Computed properties of Zr8NiRuGa2 (P422)

This crystal was built from Zr4NiGa (P4/mcc) by replacing 50% of the Ni by Cu in an ordered pattern, then replacing Cu by Ru.

How was it computed?
Structure relaxed by r2SCAN in our DFT code. Relaxed separately: the hybrid HSE06 (our DFT code) and PBEsol (our DFT code).

Computing times, on virtual CPUs of a shared Intel Xeon server
Method | k-points | One run
r2SCAN (our DFT code) | 5×5×6 | 3.2 min on 1 CPU
PBEsol (our DFT code) | 5×5×6 | 1.8 min on 1 CPU
v2-sregTM (VASP) | 5×5×6 | not given
r2SCAN (our DFT code, second run) | 5×5×6 | 1.9 min on 1 CPU
HSE06 (our DFT code) | 5×5×6 | 1.9 min on 8 CPUs
One run is the wall time to compute the 12-atom cell from scratch, at fixed geometry with those k-points, plus any analysis of its bands, orbitals and charges, which differs between methods.

The properties listed below are for a state with no moment on Ni. HSE06 tends to make a metal's bands too wide and its moments too large, so a GGA is often nearer to measurement. The density of states is a broadened average over interpolated bands, and can be 20% or more from the value at the Fermi level itself. A review of the runs doubts the density of states from PBEsol (our DFT code), r2SCAN (our DFT code), v2-sregTM (VASP) and r2SCAN (our DFT code, second run), as the average over energy may be far from the value at the Fermi level itself, and can even change the other way.

Where are the atoms?
The crystal is tetragonal (P422). Its primitive cell in extended XYZ format, in Å:
12
Lattice="6.6018 0 0 0 6.6018 0 0 0 5.4643" pbc="T T T"
Ru 0 0 1.366
Ni 0 0 4.098
Ga 3.301 3.301 1.366
Ga 3.301 3.301 4.098
Zr 1.014 2.177 5.44
Zr 5.588 4.425 5.44
Zr 4.425 1.014 5.44
Zr 2.177 5.588 5.44
Zr 1.014 4.425 2.756
Zr 5.588 2.177 2.756
Zr 4.425 5.588 2.756
Zr 2.177 1.014 2.756

What does the calculation predict?
Property | Method and value
Formation energy (eV/atom) | r2SCAN gives −0.427, HSE06 gives −0.414, PBEsol gives −0.413
Volume per atom (Å³) | r2SCAN gives 19.85, HSE06 gives 19.81, PBEsol gives 19.19
Bulk modulus (GPa) | r2SCAN gives 115, PBEsol gives 120
Density of states within 0.4 eV of E_F (states/eV per atom) | r2SCAN gives 1.15, HSE06 gives 0.95, PBEsol gives 1.20
Shear modulus (GPa) | r2SCAN gives 22, PBEsol gives 29
Debye temperature from elasticity (K) | r2SCAN gives 219, PBEsol gives 248

It has no band gap in r2SCAN, and the states at the Fermi level are mainly Zr d. It has none in HSE06 either.

What is known of its stability?
At 0 K, PBEsol finds no imaginary vibration at the zone centre.